Relaxed structures: ScSbSeTe2

In ScSbSeTe2, every Sc atom was replaced by Ga or In. Each began in the structure of ScSbSeTe2, and the atoms and the lattice relaxed within its symmetry.

ScSbSeTe2 (C2/m), relaxed in BEEF-vdW (VASP):
{"group": "C2/m", "cell": {"a": 21.007, "b": 4.11, "c": 7.51, "beta": 95.22}, "sites": [["Sb", "4i", 0.1532, 0.5, 0.5549], ["Sc", "4i", 0.1751, 0, 0.0442], ["Se", "4i", 0.2439, 0.5, 0.2101], ["Te", "4i", 0.0823, 0, 0.3465], ["Te", "4i", 0.0862, 0.5, 0.8705]]}

ScSbSeTe2 (C2/m), relaxed in r2SCAN+rVV10 (our DFT code):
{"group": "C2/m", "cell": {"a": 20.18, "b": 4.05, "c": 7.409, "beta": 95.28}, "sites": [["Sb", "4i", 0.1523, 0.5, 0.5539], ["Sc", "4i", 0.1726, 0, 0.0452], ["Se", "4i", 0.2439, 0.5, 0.2112], ["Te", "4i", 0.0789, 0, 0.347], ["Te", "4i", 0.0819, 0.5, 0.8669]]}

GaSbSeTe2 (C2/m), relaxed in BEEF-vdW (VASP):
{"group": "C2/m", "cell": {"a": 23.537, "b": 4.268, "c": 6.947, "beta": 94.09}, "sites": [["Ga", "4i", 0.1244, 0, 0.0462], ["Sb", "4i", 0.1658, 0.5, 0.4796], ["Se", "4i", 0.2149, 0, 0.2363], ["Te", "4i", 0.0684, 0.5, 0.1983], ["Te", "4i", 0.0946, 0, 0.6749]]}

GaSbSeTe2 (C2/m), relaxed in r2SCAN+rVV10 (our DFT code):
{"group": "C2/m", "cell": {"a": 21.615, "b": 4.187, "c": 6.844, "beta": 92.27}, "sites": [["Ga", "4i", 0.1259, 0, 0.0249], ["Sb", "4i", 0.1686, 0.5, 0.4597], ["Se", "4i", 0.2218, 0, 0.2098], ["Te", "4i", 0.0661, 0.5, 0.182], ["Te", "4i", 0.0921, 0, 0.6593]]}

InSbSeTe2 (C2/m), relaxed in r2SCAN+rVV10 (our DFT code):
{"group": "C2/m", "cell": {"a": 20.203, "b": 4.149, "c": 7.312, "beta": 96.37}, "sites": [["In", "4i", 0.1662, 0, 0.0532], ["Sb", "4i", 0.1575, 0.5, 0.5613], ["Se", "4i", 0.2469, 0.5, 0.2191], ["Te", "4i", 0.0791, 0, 0.3609], ["Te", "4i", 0.0801, 0.5, 0.8658]]}

GaSbSeTe2 (C2/m), held on the lattice of ScSbSeTe2, relaxed in r2SCAN+D3(BJ) (our DFT code):
{"group": "C2/m", "cell": {"a": 20.163, "b": 4.048, "c": 7.395, "beta": 95.33}, "sites": [["Ga", "4i", 0.1713, 0, 0.0449], ["Sb", "4i", 0.1627, 0.5, 0.5608], ["Se", "4i", 0.2458, 0.5, 0.2013], ["Te", "4i", 0.0866, 0, 0.3518], ["Te", "4i", 0.0901, 0.5, 0.8779]]}

GaSbSeTe2 (C2/m), held on the lattice of ScSbSeTe2, relaxed in rVV10 (our DFT code):
{"group": "C2/m", "cell": {"a": 20.113, "b": 4.119, "c": 7.494, "beta": 95.54}, "sites": [["Ga", "4i", 0.1677, 0, 0.0449], ["Sb", "4i", 0.158, 0.5, 0.5585], ["Se", "4i", 0.246, 0.5, 0.2082], ["Te", "4i", 0.0787, 0, 0.3505], ["Te", "4i", 0.0837, 0.5, 0.8783]]}

GaSbSeTe2 (C2/m), held on the lattice of ScSbSeTe2, relaxed in BEEF-vdW (VASP):
{"group": "C2/m", "cell": {"a": 21.006, "b": 4.113, "c": 7.507, "beta": 95.26}, "sites": [["Ga", "4i", 0.1728, 0, 0.0426], ["Sb", "4i", 0.1627, 0.5, 0.5612], ["Se", "4i", 0.2455, 0.5, 0.2046], ["Te", "4i", 0.0885, 0, 0.3556], ["Te", "4i", 0.0928, 0.5, 0.8805]]}

GaSbSeTe2 (C2/m), held on the lattice of ScSbSeTe2, relaxed in r2SCAN+rVV10 (our DFT code):
{"group": "C2/m", "cell": {"a": 20.179, "b": 4.053, "c": 7.404, "beta": 95.32}, "sites": [["Ga", "4i", 0.1712, 0, 0.0448], ["Sb", "4i", 0.1629, 0.5, 0.5607], ["Se", "4i", 0.246, 0.5, 0.2008], ["Te", "4i", 0.0867, 0, 0.3515], ["Te", "4i", 0.0901, 0.5, 0.8775]]}

GaSbSeTe2 (C2/m), held on the lattice of ScSbSeTe2, relaxed in HSE06+D3(BJ) (our DFT code):
{"group": "C2/m", "cell": {"a": 19.338, "b": 3.987, "c": 7.27, "beta": 95.48}, "sites": [["Ga", "4i", 0.1681, 0, 0.0471], ["Sb", "4i", 0.1611, 0.5, 0.5588], ["Se", "4i", 0.2457, 0.5, 0.2026], ["Te", "4i", 0.0807, 0, 0.3499], ["Te", "4i", 0.0846, 0.5, 0.8749]]}
